Relaxed structures: TaMo3S8

A uniaxial stress strained TaMo3S8 along [010]. Positive strain is tensile. Indices refer to the conventional cell of the ordered crystal (Imm2). On the hexagonal axes of the simpler crystal in which Mo and Ta aren't told apart, [010] is of the type <0001>. The atoms and the rest of the lattice relaxed, so that the only stress is the imposed one.

TaMo3S8 (Imm2), -1% uniaxial strain along [010], relaxed in PBE+D3(BJ) (VASP):
{"group": "Imm2", "cell": {"a": 3.192, "b": 23.651, "c": 5.532}, "sites": [["Mo", "2a", 0, 0, 0.6657], ["Mo", "4d", 0, 0.25, 0.3335], ["S", "4d", 0, 0.0668, 0.337], ["S", "4d", 0, 0.1846, 0.6667], ["S", "4d", 0, 0.3153, 0.667], ["S", "4d", 0, 0.4341, 0.329], ["Ta", "2b", 0, 0.5, 0.6681]]}

TaMo3S8 (Imm2), -0.5% uniaxial strain along [010], relaxed in PBE+D3(BJ) (VASP):
{"group": "Imm2", "cell": {"a": 3.191, "b": 23.771, "c": 5.531}, "sites": [["Mo", "2a", 0, 0, 0.3343], ["Mo", "4d", 0, 0.25, 0.6665], ["S", "4d", 0, 0.0665, 0.663], ["S", "4d", 0, 0.1849, 0.3333], ["S", "4d", 0, 0.315, 0.333], ["S", "4d", 0, 0.4344, 0.6711], ["Ta", "2b", 0, 0.5, 0.3319]]}

TaMo3S8 (Imm2), +0.5% uniaxial strain along [010], relaxed in PBE+D3(BJ) (VASP):
{"group": "Imm2", "cell": {"a": 3.19, "b": 24.009, "c": 5.529}, "sites": [["Mo", "2a", 0, 0, 0.3343], ["Mo", "4d", 0, 0.25, 0.6665], ["S", "4d", 0, 0.066, 0.663], ["S", "4d", 0, 0.1854, 0.3334], ["S", "4d", 0, 0.3145, 0.333], ["S", "4d", 0, 0.4349, 0.671], ["Ta", "2b", 0, 0.5, 0.3318]]}

TaMo3S8 (Imm2), +1% uniaxial strain along [010], relaxed in PBE+D3(BJ) (VASP):
{"group": "Imm2", "cell": {"a": 3.19, "b": 24.129, "c": 5.528}, "sites": [["Mo", "2a", 0, 0, 0.6657], ["Mo", "4d", 0, 0.25, 0.3335], ["S", "4d", 0, 0.0657, 0.337], ["S", "4d", 0, 0.1857, 0.6666], ["S", "4d", 0, 0.3142, 0.667], ["S", "4d", 0, 0.4352, 0.329], ["Ta", "2b", 0, 0.5, 0.6682]]}

TaMo3S8 (Imm2), +1% uniaxial strain along [010], other dimensions held, relaxed in PBE+D3(BJ) (VASP):
{"group": "Imm2", "cell": {"a": 3.191, "b": 24.129, "c": 5.53}, "sites": [["Mo", "2a", 0, 0, 0.3342], ["Mo", "4d", 0, 0.25, 0.6666], ["S", "4d", 0, 0.0657, 0.663], ["S", "4d", 0, 0.1857, 0.3334], ["S", "4d", 0, 0.3142, 0.3331], ["S", "4d", 0, 0.4352, 0.671], ["Ta", "2b", 0, 0.5, 0.3317]]}
